Relaxed structures: Ag7Al

One point defect at a time was put into Ag7Al: Ag vacancy (site 3 of 4); Ag vacancy (site 4 of 4); N interstitial. The perfect cell has 24 atoms. Its lattice was held, and the atoms relaxed.

Ag7Al (P-1), relaxed in r2SCAN+rVV10:
{"group": "P-1", "cell": {"a": 4.973, "b": 4.974, "c": 5.73, "alpha": 73.08, "beta": 89.86, "gamma": 80.31}, "sites": [["Ag", "1a", 0, 0, 0], ["Ag", "2i", 0.2438, 0.5022, 0.3756], ["Ag", "2i", 0.2509, 0.5085, 0.8705], ["Ag", "2i", 0.4971, 0.9987, 0.2536], ["Al", "1b", 0, 0, 0.5]]}

A neutral Ag vacancy (site 3 of 4) in Ag7Al (P-1), 24-atom cell, relaxed in r2SCAN:
23
Lattice="-0.8103 -5.2009 5.5151 2.5615 4.6475 5.4849 -5.817 4.9608 0.0569" pbc="T T T"
Ag -3.269 3.624 0.714
Ag -0.82 2.355 1.381
Ag -3.318 1.117 2.081
Ag -4.14 6.054 2.106
Al -0.828 -0.138 2.758
Ag -4.115 3.585 3.47
Ag -0.823 -2.657 4.136
Ag -1.623 2.289 4.115
Ag -4.165 1.02 4.845
Ag 0.846 1.001 4.787
Ag -1.624 -0.261 5.535
Ag -2.386 4.694 5.488
Ag 0.104 3.405 6.225
Ag -4.911 3.429 6.296
Ag -2.435 2.147 6.926
Ag -3.257 7.041 6.938
Ag 0.017 0.834 7.656
Al -2.438 -0.401 8.261
Al -3.263 4.548 8.293
Ag 0.036 -1.599 8.988
Ag -0.744 3.282 8.967
Ag -3.222 1.994 9.642
Ag -4.066 4.398 11.048

A neutral Ag vacancy (site 3 of 4) in Ag7Al (P-1), 24-atom cell, relaxed in PBEsol:
23
Lattice="-0.8022 -5.151 5.4515 2.537 4.6032 5.422 -5.7531 4.9107 0.0547" pbc="T T T"
Ag -3.238 3.595 0.704
Ag -0.81 2.338 1.364
Ag -3.28 1.111 2.049
Ag -4.09 6 2.081
Al -0.816 -0.136 2.726
Ag -4.069 3.543 3.433
Ag -0.82 -2.64 4.09
Ag -1.606 2.257 4.07
Ag 0.846 0.99 4.739
Ag -4.115 1.005 4.789
Ag -2.361 4.645 5.426
Ag -1.605 -0.26 5.471
Ag -3.218 9.506 5.469
Ag 0.1 3.373 6.149
Ag -4.863 3.393 6.215
Ag -2.405 2.131 6.842
Ag -3.217 6.98 6.858
Ag 0.023 0.829 7.56
Al -2.406 -0.396 8.174
Al -3.224 4.502 8.195
Ag 0.039 -1.594 8.881
Ag -0.733 3.245 8.864
Ag -3.187 1.971 9.533

A neutral Ag vacancy (site 3 of 4) in Ag7Al (P-1), 24-atom cell, relaxed in r2SCAN+rVV10:
23
Lattice="-0.8044 -5.1688 5.4823 2.5457 4.6178 5.4517 -5.7859 4.9318 0.0564" pbc="T T T"
Ag -3.254 3.602 0.708
Ag -0.819 2.341 1.37
Ag -3.299 1.112 2.064
Ag -4.118 6.02 2.093
Al -0.822 -0.139 2.744
Ag -4.093 3.56 3.451
Ag -0.822 -2.645 4.115
Ag -1.616 2.271 4.09
Ag -4.141 1.013 4.816
Ag 0.845 0.995 4.762
Ag -1.615 -0.258 5.504
Ag -2.372 4.667 5.453
Ag -3.243 9.541 5.5
Ag 0.099 3.386 6.183
Ag -4.887 3.41 6.254
Ag -2.423 2.138 6.881
Ag -3.243 7.001 6.897
Ag 0.018 0.832 7.61
Al -2.421 -0.395 8.219
Al -3.244 4.52 8.241
Ag 0.037 -1.592 8.933
Ag -0.74 3.257 8.915
Ag -3.203 1.982 9.586

A neutral Ag vacancy (site 4 of 4) in Ag7Al (P-1), 24-atom cell, relaxed in r2SCAN:
23
Lattice="-0.8103 -5.2009 5.5151 2.5615 4.6475 5.4849 -5.817 4.9608 0.0569" pbc="T T T"
Ag -0.811 2.387 1.393
Ag -3.314 1.118 2.096
Ag -4.15 6.064 2.104
Al -0.817 -0.157 2.779
Al -1.652 4.789 2.761
Ag -4.136 3.582 3.479
Ag -0.827 -2.679 4.109
Ag -1.616 2.275 4.131
Ag 0.838 1.005 4.806
Ag -4.152 1.032 4.85
Ag 2.545 4.637 5.484
Ag -2.437 4.661 5.538
Ag -1.59 -0.258 5.572
Ag -4.09 -1.526 6.243
Ag 0.095 3.369 6.221
Ag -4.893 3.476 6.31
Ag -2.394 2.08 6.95
Ag -3.293 7.015 6.956
Al -3.234 4.537 8.316
Ag 0.058 -1.555 8.9
Ag -0.724 3.28 8.938
Ag -3.271 2.024 9.651
Ag -0.793 0.745 10.233

A neutral Ag vacancy (site 4 of 4) in Ag7Al (P-1), 24-atom cell, relaxed in PBEsol:
23
Lattice="-0.8022 -5.151 5.4515 2.537 4.6032 5.422 -5.7531 4.9107 0.0547" pbc="T T T"
Ag -0.8 2.368 1.373
Ag -3.28 1.111 2.068
Ag -4.098 6.01 2.08
Al -0.808 -0.153 2.745
Al -1.624 4.748 2.727
Ag -4.091 3.541 3.441
Ag -0.82 -2.656 4.064
Ag -1.6 2.248 4.082
Ag -4.101 1.018 4.795
Ag 0.834 0.991 4.759
Ag 2.524 4.594 5.422
Ag -1.575 -0.257 5.502
Ag -2.407 4.615 5.472
Ag 0.093 3.342 6.145
Ag -4.05 -1.509 6.169
Ag -4.844 3.436 6.231
Ag -2.363 2.066 6.865
Ag -3.25 6.956 6.872
Al -3.206 4.497 8.214
Ag 0.058 -1.56 8.807
Ag -0.716 3.243 8.836
Ag -3.233 1.998 9.542
Ag -0.776 0.733 10.122

A neutral Ag vacancy (site 4 of 4) in Ag7Al (P-1), 24-atom cell, relaxed in r2SCAN+rVV10:
23
Lattice="-0.8044 -5.1688 5.4823 2.5457 4.6178 5.4517 -5.7859 4.9318 0.0564" pbc="T T T"
Ag -0.808 2.372 1.382
Ag -3.298 1.113 2.081
Ag -4.126 6.032 2.093
Al -1.637 4.765 2.742
Al -0.813 -0.153 2.762
Ag -4.115 3.558 3.458
Ag -0.822 -2.665 4.086
Ag -1.609 2.262 4.103
Ag -4.126 1.025 4.822
Ag 0.834 0.998 4.781
Ag -1.581 -0.255 5.539
Ag -2.424 4.633 5.501
Ag 2.531 4.605 5.456
Ag -4.069 -1.516 6.205
Ag 0.091 3.345 6.182
Ag -4.871 3.455 6.268
Ag -2.38 2.072 6.906
Ag -3.28 6.972 6.914
Al -3.224 4.511 8.264
Ag 0.059 -1.549 8.848
Ag -0.72 3.255 8.885
Ag -3.254 2.012 9.596
Ag -0.785 0.738 10.174

A neutral N interstitial in Ag7Al (P-1), 24-atom cell, relaxed in r2SCAN:
25
Lattice="-0.8103 -5.2009 5.5151 2.5615 4.6475 5.4849 -5.817 4.9608 0.0569" pbc="T T T"
Ag -0.058 0 0.206
Ag -3.249 3.68 0.773
Ag -0.807 2.426 1.436
Ag -3.297 1.119 2.098
Ag -4.128 6.064 2.14
Al -0.796 -0.154 2.797
Al -1.617 4.787 2.776
Ag 0.883 3.544 3.464
Ag -4.107 3.582 3.476
Ag -1.613 2.266 4.135
Ag -0.789 -2.652 4.154
Ag -2.431 7.031 4.165
Ag 0.829 0.978 4.799
Ag 0.07 5.919 4.829
Ag -4.094 1.103 4.908
Ag -2.404 4.624 5.537
Ag -1.603 -0.259 5.559
Ag 0.087 3.348 6.234
Ag -4.916 3.405 6.278
Ag -2.423 2.113 6.953
Ag -3.232 7.051 6.954
Ag 0.047 0.822 7.615
Al -3.359 4.633 8.039
Ag -0.615 3.293 8.964
N -2.705 3.99 9.586

A neutral N interstitial in Ag7Al (P-1), 24-atom cell, relaxed in PBEsol:
25
Lattice="-0.8022 -5.151 5.4515 2.537 4.6032 5.422 -5.7531 4.9107 0.0547" pbc="T T T"
Ag -0.056 0.007 0.184
Ag -3.223 3.644 0.756
Ag -0.802 2.403 1.422
Ag -3.269 1.108 2.078
Ag -4.084 6.004 2.111
Al -1.597 4.737 2.745
Al -0.785 -0.147 2.763
Ag -4.062 3.539 3.435
Ag 0.883 3.509 3.424
Ag -0.776 -2.644 4.106
Ag -1.593 2.239 4.094
Ag -2.409 6.97 4.116
Ag 0.826 0.965 4.749
Ag 0.069 5.862 4.776
Ag -4.042 1.082 4.851
Ag -1.587 -0.26 5.498
Ag -2.383 4.581 5.468
Ag 0.085 3.324 6.156
Ag -4.867 3.369 6.2
Ag -2.393 2.103 6.878
Ag -3.193 6.993 6.864
Ag 0.048 0.821 7.522
Al -3.329 4.592 7.95
Ag -0.6 3.252 8.861
N -2.64 3.935 9.492

A neutral N interstitial in Ag7Al (P-1), 24-atom cell, relaxed in r2SCAN+rVV10:
25
Lattice="-0.8044 -5.1688 5.4823 2.5457 4.6178 5.4517 -5.7859 4.9318 0.0564" pbc="T T T"
Ag -0.063 0.005 0.201
Ag -3.24 3.659 0.76
Ag -0.807 2.414 1.427
Ag -3.282 1.113 2.088
Ag -4.109 6.029 2.123
Al -0.79 -0.152 2.783
Al -1.609 4.755 2.758
Ag 0.884 3.52 3.444
Ag -4.083 3.56 3.453
Ag -0.78 -2.645 4.13
Ag -1.601 2.251 4.112
Ag -2.424 6.985 4.14
Ag 0.827 0.97 4.773
Ag 0.065 5.883 4.8
Ag -4.065 1.1 4.88
Ag -1.596 -0.257 5.526
Ag -2.395 4.593 5.504
Ag 0.083 3.329 6.194
Ag -4.894 3.386 6.238
Ag -2.41 2.104 6.917
Ag -3.217 7.013 6.908
Ag 0.046 0.819 7.567
Al -3.343 4.607 7.992
Ag -0.608 3.268 8.909
N -2.681 3.962 9.536
